Crystal record: HfZr3Ti2Ni2 (I4mm)

HfZr3Ti2Ni2 was derived from Hf2TiNi (P4/mmm) by replacing 75% of the Hf by Zr in an ordered pattern.

How was it computed?
We optimised the atoms and lattice with plane-wave r2SCAN in VASP, keeping the symmetry. For comparison we relaxed it with PBEsol (Quantum ESPRESSO) and the machine-learned potential PET-OMat-S.

Computing times, on virtual CPUs of a shared Intel Xeon server
Method | k-points | One run
r2SCAN (VASP) | 9×9×9 | not given
r2SCAN (GPAW) | 9×9×9 | 56 min on 8 CPUs
PBEsol (Quantum ESPRESSO) | 9×9×9 | not given
MS1 (VASP) | 9×9×9 | not given
PET-OMat-S | n/a | under 1 s on 1 CPU
One run is the wall time to compute the 8-atom cell from scratch, at fixed geometry with those k-points, plus any analysis of its bands, orbitals and charges, which differs between methods.

The properties listed below are for a state with no moment on Ni. The density of states is a broadened average over interpolated bands, and can be 20% or more from the value at the Fermi level itself. The k-mesh alone can make changes of about 3% in the density of states, so its trend here is hardly resolved.

Where are the atoms?
Tetragonal, I4mm (No. 107), with a = 4.459 Å, c = 14.468 Å
Ti 4b (0, 1/2, 0.4981)
Ni 4b (0, 1/2, 0.2531)
Zr 2a (0, 0, 0.1363), 2a (0, 0, 0.6370), 2a (0, 0, 0.3628)
Hf 2a (0, 0, 0.8614)

What does the calculation predict?
Formation energy (eV/atom): r2SCAN gives −0.167, PBEsol gives −0.192, PET-OMat-S gives −0.194
Volume per atom (Å³): r2SCAN gives 17.98, PBEsol gives 17.48, PET-OMat-S gives 18.07
Bulk modulus (GPa): PET-OMat-S gives 114
Density of states within 0.4 eV of E_F (states/eV per atom): r2SCAN gives 1.05, PBEsol gives 1.05

It has no band gap in r2SCAN, and the states at the Fermi level are mainly Zr d, Ti d and Ni d.

What is known of its stability?
At 0 K, PET-OMat-S finds a vibration that is very soft or unstable.